CoOs3Al4 (Im-3m)

This crystal was derived from OsAl (Pm-3m) by replacing 25% of the Os by Co in an ordered pattern.

The geometry is from PBEsol (VASP, 450 eV cutoff) under symmetry constraints. Values from the machine-learned potential PET-OMAD-S follow a separate relaxation.

Computing times, on virtual CPUs of a shared Intel Xeon server
Method | k-points | One run
PBEsol (VASP) | 9×9×9 | 55 s on 1 CPU
PET-OMAD-S | n/a | under 1 s on 1 CPU
One run is the wall time to compute the 8-atom cell from scratch, at fixed geometry with those k-points, plus any analysis of its bands, orbitals and charges, which differs between methods.

The properties listed below are for a state with no moment on Co. The thermal expansion is from quasi-harmonic theory to first order, for the perfect crystal. Against 85 measured crystals, PBEsol's mean coefficient was typically 8% off in insulators and 12% in metals, mostly too low, and one time in ten a quarter off or more. The phonons were computed in supercells, with k-meshes of their own and a smearing of 0.3 eV. The learned potential's expansion is only a rough guide: typically 10% off PBEsol's, and at times a third or more. A metal's electrons add a small part, which the learned potential leaves out. The heat capacity is that of harmonic phonons and any free electrons at the static lattice, with the work of expansion. Against 97 measured crystals, PBEsol's heat capacity was typically 1.5% off, and one time in ten 5% or more.

The crystal is cubic (Im-3m). Its primitive cell in JSON:
{"lattice_angstrom": [[2.965, 2.965, 2.965], [-2.965, 2.965, -2.965], [-2.965, 2.965, 2.965]], "species": ["Al", "Al", "Al", "Al", "Co", "Os", "Os", "Os"], "fractional": [[0.0, 0.0, 0.0], [0.0, 0.5, 0.5], [0.5, 0.0, 0.5], [0.5, 0.5, 0.0], [0.5, 0.0, 0.0], [0.5, 0.5, 0.5], [0.0, 0.0, 0.5], [0.0, 0.5, 0.0]]}

Property | Method and value
Formation energy (eV/atom) | PBEsol gives −0.419
Volume per atom (Å³) | PBEsol gives 13.03, PET-OMAD-S gives 12.98
Mean linear thermal expansion coefficient at 300 K (10⁻⁶/K) | PBEsol gives 7.57, PET-OMAD-S gives 7.49
Heat capacity at constant pressure at 300 K (J/(K·mol of atoms)) | PBEsol gives 22.9, PET-OMAD-S gives 22.3

It has no band gap in PBEsol, and the states at the Fermi level are mainly Os d and Co d.

At 0 K, PBEsol finds no imaginary vibration at the zone centre. Its PBEsol energy of mixing from OsAl and CoAl in the Pm-3m structure is +24 meV/atom.